Relaxed structures: Cd2SSe

In Cd2SSe, every Cd atom was replaced by Zn, Ge or Sn. Each began in the structure of Cd2SSe, and the atoms and the lattice relaxed within its symmetry.

Zn2SSe (P4/mmm), unstable to distortion according to a learned potential, relaxed in PBEsol (VASP):
{"group": "P4/mmm", "cell": {"a": 3.641, "c": 5.171}, "sites": [["S", "1b", 0, 0, 0.5], ["Se", "1c", 0.5, 0.5, 0], ["Zn", "1a", 0, 0, 0], ["Zn", "1d", 0.5, 0.5, 0.5]]}

Sn2SSe (P4/mmm), held on the lattice of Cd2SSe, relaxed in PBEsol (VASP):
{"group": "P4/mmm", "cell": {"a": 3.909, "c": 5.532}, "sites": [["S", "1b", 0, 0, 0.5], ["Se", "1c", 0.5, 0.5, 0], ["Sn", "1a", 0, 0, 0], ["Sn", "1d", 0.5, 0.5, 0.5]]}
